Hexagonal HfRuGe from first principles

HfRuGe was modelled from NbRuGe (P-6m2) by replacing Nb by Hf.

Structure relaxed by r2SCAN in our DFT code. Also run on that structure: RPA@r2SCAN (VASP). Relaxed separately: the hybrid HSE06 (our DFT code) and PBEsol (our DFT code).

Computing times, on virtual CPUs of a shared AMD EPYC server
Method | k-points | One run
r2SCAN (our DFT code) | 10×10×12 | 46 s on 1 CPU
PBEsol (our DFT code) | 10×10×12 | 33 s on 1 CPU
MS-B86bl (VASP) | 10×10×12 | not given
revTPSS (VASP) | 10×10×12 | not given
HSE06 (our DFT code) | 8×8×10 | 38 s on 4 CPUs
RPA@r2SCAN (VASP) | n/a | not given
PBEsol+DMFT (w2dynamics) | 20×16×16 | not given
One run is the wall time to compute the 3-atom cell from scratch, at fixed geometry with those k-points, plus any analysis of its bands, orbitals and charges, which differs between methods. The RPA's time for a cell covers about twenty starts of its program, on the primitive cell and several k-meshes, which count as one run. DMFT's k-points and times are for primitive cells, which can have fewer atoms, and one run covers its bands and all the iterations of its loop.

The RPA's numerical error is about 5 meV per atom in a crystal with a clear gap and 15 in one without, or at times three times that, so it doesn't resolve smaller differences. HSE06 tends to make a metal's bands too wide and its moments too large, so a GGA is often nearer to measurement. The density of states is a broadened average over interpolated bands, and can be 20% or more from the value at the Fermi level itself.

The crystal is hexagonal (P-6m2). Its primitive cell in JSON:
{"lattice_angstrom": [[4.29, 0.0, 0.0], [-2.145, 3.7153, 0.0], [0.0, 0.0, 3.1084]], "species": ["Ge", "Hf", "Ru"], "fractional": [[0.6667, 0.3333, 0.5], [0.0, 0.0, 0.0], [0.3333, 0.6667, 0.5]]}

Property | r2SCAN | HSE06 | PBEsol | RPA@r2SCAN
Formation energy (eV/atom) | −0.584 | −0.686 | −0.583 | −0.541
Volume per atom (Å³) | 16.51 | 16.46 | 16.23 | n/a
Bulk modulus (GPa) | 187 | 192 | 190 | n/a
Density of states at E_F (states/eV per atom) | 0.60 | 0.45 | 0.66 | n/a
Shear modulus (GPa) | 53 | 54 | 56 | n/a
Debye temperature from elasticity (K) | 279 | 283 | 285 | n/a
Highest phonon at Γ (cm⁻¹) | n/a | 255 | 257 | n/a

It has no band gap in r2SCAN, and the states at the Fermi level are mainly Hf d and Ru d. It has none in HSE06 either. Dynamical mean-field theory (PBEsol+DMFT in w2dynamics; U = 4.7 eV and J = 0.62 eV on Ru d) describes the paramagnet at 600 K. Such results depend on U and J. The paramagnet is a Fermi liquid. It has a mass enhancement of 1.1 and no large unscreened d moment.

A sample of this composition has been made, with a cell that fits P-62m (quoted by Volkova et al., 2012).

At 0 K, PBEsol finds no imaginary vibration at the zone centre, though the machine-learned potential PET-OMAD-S finds a vibration that is very soft or unstable.